Tetragonal Ir2HgGa from first principles

Ir2HgGa was derived from Ir2ZnGa (Fm-3m) by replacing Zn by Hg, then rearranging the Hg and Ga atoms into a pattern of space group P42/mmc.

The geometry is from r2SCAN (VASP, 450 eV cutoff) under symmetry constraints. Values from PBEsol (GPAW) and the machine-learned potential PET-OMAD-S follow a separate relaxation.

Computing times, on virtual CPUs of a shared Intel Xeon server
Method | k-points | One run
r2SCAN (VASP) | 5×5×5 | not given
PBEsol (GPAW) | 5×5×5 | 91 s on 8 CPUs
LAK (VASP) | 5×5×5 | not given
MS-B86bl (VASP) | 5×5×5 | not given
PET-OMAD-S | n/a | under 1 s on 1 CPU
One run is the wall time to compute the 16-atom cell from scratch, at fixed geometry with those k-points, plus any analysis of its bands, orbitals and charges, which differs between methods.

Optical values are for the mean permittivity over polarisations, from direct transitions, broadened by 0.1 eV or more, and lack excitons, local fields and phonons. They have a k-mesh of their own (8×8×8), which can leave them a few per cent off. Free electrons have Gaussian fillings of 0.2 eV here, and an assumed damping of 0.1 eV. In tests on known metals, the reflectance of orange or red light was typically 5 points off, but up to 30 in coloured ones such as copper and gold. In tests on known crystals, the index and extinction at 193 nm were typically 0.1 off, and at times 0.6.

Property | Method and value
Formation energy (eV/atom) | r2SCAN gives 0.132, PBEsol gives 0.101, PET-OMAD-S gives 0.072
Volume per atom (Å³) | r2SCAN gives 15.65, PBEsol gives 15.37, PET-OMAD-S gives 15.27
Reflectance at 589 nm (%) | r2SCAN gives 51.0, PBEsol gives 51.1
Refractive index at 589 nm | r2SCAN gives 3.18, PBEsol gives 3.07
Extinction coefficient at 193 nm | r2SCAN gives 2.29, PBEsol gives 2.30
Bulk modulus (GPa) | PET-OMAD-S gives 208

It has no band gap in r2SCAN, and the states at the Fermi level are mainly Ir d.

At 0 K, PET-OMAD-S finds no imaginary vibration at the zone centre. In r2SCAN another ordering, of space group P4/mmm, lies 110 meV/atom lower.

{"space_group": "P42/mmc (No. 131)", "abc_angstrom": [6.383, 6.383, 6.146], "angles": [90, 90, 90], "sites": [["Hg", "2c", 0, 0.5, 0], ["Hg", "2a", 0, 0, 0], ["Ga", "2b", 0.5, 0.5, 0], ["Ga", "2d", 0.5, 0, 0], ["Ir", "8n", 0.2689, 0.2689, 0.25]]}